Relaxed structures: Hf3Te2

In Hf3Te2, one Hf atom in 15 (13-fold site) was replaced by Fe or Cu. All runs used one cell of 25 atoms, in which the atoms and the lattice relaxed.

Fe substituting for Hf (13-fold site) in Hf3Te2 (I4/mmm), 1 in 15, spin-polarized, relaxed in r2SCAN+rVV10 (our DFT code):
{"group": "I4", "cell": {"a": 8.211, "c": 18.186}, "sites": [["Fe", "2a", 0, 0, 0.2184], ["Hf", "2a", 0, 0, 0.3984], ["Hf", "2a", 0, 0, 0.7979], ["Hf", "8c", 0.0959, 0.3002, 0.7052], ["Hf", "8c", 0.0985, 0.2879, 0.2995], ["Hf", "8c", 0.1007, 0.301, 0.8908], ["Te", "2a", 0, 0, 0.6318], ["Te", "2a", 0, 0, 0.9639], ["Te", "8c", 0.0983, 0.2932, 0.136], ["Te", "8c", 0.1012, 0.3026, 0.466]]}

Fe substituting for Hf (13-fold site) in Hf3Te2 (I4/mmm), 1 in 15, spin-polarized, relaxed in rVV10 (our DFT code):
{"group": "I4", "cell": {"a": 8.291, "c": 18.455}, "sites": [["Fe", "2a", 0, 0, 0.6326], ["Hf", "2a", 0, 0, 0.1974], ["Hf", "2a", 0, 0, 0.7973], ["Hf", "8c", 0.0976, 0.3005, 0.1059], ["Hf", "8c", 0.0977, 0.2838, 0.6988], ["Hf", "8c", 0.0986, 0.3015, 0.2888], ["Te", "2a", 0, 0, 0.0307], ["Te", "2a", 0, 0, 0.3643], ["Te", "8c", 0.099, 0.2945, 0.5348], ["Te", "8c", 0.1019, 0.3023, 0.866]]}

Cu substituting for Hf (13-fold site) in Hf3Te2 (I4/mmm), 1 in 15, relaxed in r2SCAN+rVV10 (our DFT code):
{"group": "I4", "cell": {"a": 8.245, "c": 18.175}, "sites": [["Cu", "2a", 0, 0, 0.2414], ["Hf", "2a", 0, 0, 0.3931], ["Hf", "2a", 0, 0, 0.7976], ["Hf", "8c", 0.1003, 0.3081, 0.2988], ["Hf", "8c", 0.1007, 0.2994, 0.7029], ["Hf", "8c", 0.1024, 0.2993, 0.8912], ["Te", "2a", 0, 0, 0.6314], ["Te", "2a", 0, 0, 0.9649], ["Te", "8c", 0.0996, 0.3005, 0.1349], ["Te", "8c", 0.0996, 0.3007, 0.465]]}

Cu substituting for Hf (13-fold site) in Hf3Te2 (I4/mmm), 1 in 15, relaxed in rVV10 (our DFT code):
{"group": "I4", "cell": {"a": 8.334, "c": 18.401}, "sites": [["Cu", "2a", 0, 0, 0.2416], ["Hf", "2a", 0, 0, 0.3926], ["Hf", "2a", 0, 0, 0.7976], ["Hf", "8c", 0.1, 0.3074, 0.2988], ["Hf", "8c", 0.1008, 0.2992, 0.7044], ["Hf", "8c", 0.1026, 0.2993, 0.8897], ["Te", "2a", 0, 0, 0.6306], ["Te", "2a", 0, 0, 0.9657], ["Te", "8c", 0.0996, 0.3008, 0.1341], ["Te", "8c", 0.0997, 0.3011, 0.4659]]}

Cu substituting for Hf (13-fold site) in Hf3Te2 (I4/mmm), 1 in 15, relaxed in vdW-DF3-opt2 (Quantum ESPRESSO):
{"group": "I4", "cell": {"a": 8.239, "c": 17.842}, "sites": [["Cu", "2a", 0, 0, 0.2404], ["Hf", "2a", 0, 0, 0.3947], ["Hf", "2a", 0, 0, 0.7976], ["Hf", "8c", 0.1, 0.3068, 0.2988], ["Hf", "8c", 0.1006, 0.2992, 0.7024], ["Hf", "8c", 0.1025, 0.2995, 0.8915], ["Te", "2a", 0, 0, 0.6279], ["Te", "2a", 0, 0, 0.968], ["Te", "8c", 0.0991, 0.2996, 0.1317], ["Te", "8c", 0.0997, 0.3011, 0.4685]]}
